Relaxed structures: NbIrSn

Biaxial strain was applied to NbIrSn in the (001) plane. Positive strain is tensile. The atoms and the rest of the lattice relaxed, so that the only stress is the imposed one.

NbIrSn (F-43m), relaxed in optB86b-vdW (VASP):
{"group": "F-43m", "cell": {"a": 6.202}, "sites": [["Ir", "4c", 0.25, 0.25, 0.25], ["Nb", "4a", 0, 0, 0], ["Sn", "4b", 0, 0, 0.5]]}

NbIrSn (F-43m), -1.6% biaxial strain in the (001) plane, relaxed in r2SCAN (VASP):
{"group": "I-4m2", "cell": {"a": 4.317, "c": 6.306}, "sites": [["Ir", "2d", 0, 0.5, 0.75], ["Nb", "2a", 0, 0, 0], ["Sn", "2b", 0, 0, 0.5]]}

NbIrSn (F-43m), -1.6% biaxial strain in the (001) plane, relaxed in PBEsol (Quantum ESPRESSO):
{"group": "I-4m2", "cell": {"a": 4.289, "c": 6.27}, "sites": [["Ir", "2d", 0, 0.5, 0.75], ["Nb", "2a", 0, 0, 0], ["Sn", "2b", 0, 0, 0.5]]}

NbIrSn (F-43m), -1.6% biaxial strain in the (001) plane, relaxed in optB86b-vdW (VASP):
{"group": "I-4m2", "cell": {"a": 4.315, "c": 6.308}, "sites": [["Ir", "2d", 0, 0.5, 0.75], ["Nb", "2a", 0, 0, 0], ["Sn", "2b", 0, 0, 0.5]]}

NbIrSn (F-43m), -0.8% biaxial strain in the (001) plane, relaxed in r2SCAN (VASP):
{"group": "I-4m2", "cell": {"a": 4.352, "c": 6.254}, "sites": [["Ir", "2d", 0, 0.5, 0.75], ["Nb", "2a", 0, 0, 0], ["Sn", "2b", 0, 0, 0.5]]}

NbIrSn (F-43m), -0.8% biaxial strain in the (001) plane, relaxed in PBEsol (Quantum ESPRESSO):
{"group": "I-4m2", "cell": {"a": 4.324, "c": 6.216}, "sites": [["Ir", "2d", 0, 0.5, 0.75], ["Nb", "2a", 0, 0, 0], ["Sn", "2b", 0, 0, 0.5]]}

NbIrSn (F-43m), -0.8% biaxial strain in the (001) plane, relaxed in optB86b-vdW (VASP):
{"group": "I-4m2", "cell": {"a": 4.35, "c": 6.253}, "sites": [["Ir", "2d", 0, 0.5, 0.75], ["Nb", "2a", 0, 0, 0], ["Sn", "2b", 0, 0, 0.5]]}

NbIrSn (F-43m), +0.8% biaxial strain in the (001) plane, relaxed in r2SCAN (VASP):
{"group": "I-4m2", "cell": {"a": 4.422, "c": 6.157}, "sites": [["Ir", "2d", 0, 0.5, 0.75], ["Nb", "2a", 0, 0, 0], ["Sn", "2b", 0, 0, 0.5]]}

NbIrSn (F-43m), +0.8% biaxial strain in the (001) plane, relaxed in PBEsol (Quantum ESPRESSO):
{"group": "I-4m2", "cell": {"a": 4.394, "c": 6.115}, "sites": [["Ir", "2d", 0, 0.5, 0.75], ["Nb", "2a", 0, 0, 0], ["Sn", "2b", 0, 0, 0.5]]}

NbIrSn (F-43m), +0.8% biaxial strain in the (001) plane, relaxed in optB86b-vdW (VASP):
{"group": "I-4m2", "cell": {"a": 4.42, "c": 6.152}, "sites": [["Ir", "2c", 0, 0.5, 0.25], ["Nb", "2a", 0, 0, 0], ["Sn", "2b", 0, 0, 0.5]]}

NbIrSn (F-43m), +1.6% biaxial strain in the (001) plane, relaxed in r2SCAN (VASP):
{"group": "I-4m2", "cell": {"a": 4.457, "c": 6.111}, "sites": [["Ir", "2d", 0, 0.5, 0.75], ["Nb", "2a", 0, 0, 0], ["Sn", "2b", 0, 0, 0.5]]}

NbIrSn (F-43m), +1.6% biaxial strain in the (001) plane, relaxed in PBEsol (Quantum ESPRESSO):
{"group": "I-4m2", "cell": {"a": 4.428, "c": 6.068}, "sites": [["Ir", "2d", 0, 0.5, 0.75], ["Nb", "2a", 0, 0, 0], ["Sn", "2b", 0, 0, 0.5]]}

NbIrSn (F-43m), +1.6% biaxial strain in the (001) plane, relaxed in optB86b-vdW (VASP):
{"group": "I-4m2", "cell": {"a": 4.455, "c": 6.105}, "sites": [["Ir", "2d", 0, 0.5, 0.75], ["Nb", "2a", 0, 0, 0], ["Sn", "2b", 0, 0, 0.5]]}

NbIrSn (F-43m), +1.6% biaxial strain in the (001) plane, other dimensions held, relaxed in r2SCAN (VASP):
{"group": "I-4m2", "cell": {"a": 4.457, "c": 6.204}, "sites": [["Ir", "2d", 0, 0.5, 0.75], ["Nb", "2a", 0, 0, 0], ["Sn", "2b", 0, 0, 0.5]]}

NbIrSn (F-43m), +1.6% biaxial strain in the (001) plane, other dimensions held, relaxed in PBEsol (Quantum ESPRESSO):
{"group": "I-4m2", "cell": {"a": 4.428, "c": 6.164}, "sites": [["Ir", "2d", 0, 0.5, 0.75], ["Nb", "2a", 0, 0, 0], ["Sn", "2b", 0, 0, 0.5]]}

NbIrSn (F-43m), +1.6% biaxial strain in the (001) plane, other dimensions held, relaxed in optB86b-vdW (VASP):
{"group": "I-4m2", "cell": {"a": 4.455, "c": 6.202}, "sites": [["Ir", "2d", 0, 0.5, 0.75], ["Nb", "2a", 0, 0, 0], ["Sn", "2b", 0, 0, 0.5]]}
